Relaxed structures: ZrPtSn

In ZrPtSn, every Sn atom was replaced by In or Pb. Each began in the structure of ZrPtSn, and the atoms and the lattice relaxed within its symmetry.

ZrPtSn (F-43m), relaxed in LDA (Quantum ESPRESSO):
{"group": "F-43m", "cell": {"a": 6.288}, "sites": [["Pt", "4c", 0.25, 0.25, 0.25], ["Sn", "4b", 0, 0, 0.5], ["Zr", "4a", 0, 0, 0]]}

ZrPtSn (F-43m), relaxed in MS1 (VASP):
{"group": "F-43m", "cell": {"a": 6.349}, "sites": [["Pt", "4c", 0.25, 0.25, 0.25], ["Sn", "4b", 0, 0, 0.5], ["Zr", "4a", 0, 0, 0]]}

ZrPtSn (F-43m), relaxed in MS2 (VASP):
{"group": "F-43m", "cell": {"a": 6.337}, "sites": [["Pt", "4c", 0.25, 0.25, 0.25], ["Sn", "4b", 0, 0, 0.5], ["Zr", "4a", 0, 0, 0]]}

ZrPtIn (F-43m), relaxed in LDA (Quantum ESPRESSO):
{"group": "F-43m", "cell": {"a": 6.305}, "sites": [["In", "4b", 0, 0, 0.5], ["Pt", "4c", 0.25, 0.25, 0.25], ["Zr", "4a", 0, 0, 0]]}

ZrPtIn (F-43m), relaxed in MS1 (VASP):
{"group": "F-43m", "cell": {"a": 6.385}, "sites": [["In", "4b", 0, 0, 0.5], ["Pt", "4c", 0.25, 0.25, 0.25], ["Zr", "4a", 0, 0, 0]]}

ZrPtIn (F-43m), relaxed in MS2 (VASP):
{"group": "F-43m", "cell": {"a": 6.374}, "sites": [["In", "4b", 0, 0, 0.5], ["Pt", "4c", 0.25, 0.25, 0.25], ["Zr", "4a", 0, 0, 0]]}

ZrPtPb (F-43m), relaxed in MS1 (VASP):
{"group": "F-43m", "cell": {"a": 6.435}, "sites": [["Pb", "4b", 0, 0, 0.5], ["Pt", "4c", 0.25, 0.25, 0.25], ["Zr", "4a", 0, 0, 0]]}

ZrPtPb (F-43m), relaxed in MS2 (VASP):
{"group": "F-43m", "cell": {"a": 6.428}, "sites": [["Pb", "4b", 0, 0, 0.5], ["Pt", "4c", 0.25, 0.25, 0.25], ["Zr", "4a", 0, 0, 0]]}

ZrPtPb (F-43m), held on the lattice of ZrPtSn, relaxed in LDA (Quantum ESPRESSO):
{"group": "F-43m", "cell": {"a": 6.288}, "sites": [["Pb", "4b", 0, 0, 0.5], ["Pt", "4c", 0.25, 0.25, 0.25], ["Zr", "4a", 0, 0, 0]]}

ZrPtPb (F-43m), held on the lattice of ZrPtSn, relaxed in MS1 (VASP):
{"group": "F-43m", "cell": {"a": 6.349}, "sites": [["Pb", "4b", 0, 0, 0.5], ["Pt", "4c", 0.25, 0.25, 0.25], ["Zr", "4a", 0, 0, 0]]}

ZrPtPb (F-43m), held on the lattice of ZrPtSn, relaxed in MS2 (VASP):
{"group": "F-43m", "cell": {"a": 6.337}, "sites": [["Pb", "4b", 0, 0, 0.5], ["Pt", "4c", 0.25, 0.25, 0.25], ["Zr", "4a", 0, 0, 0]]}
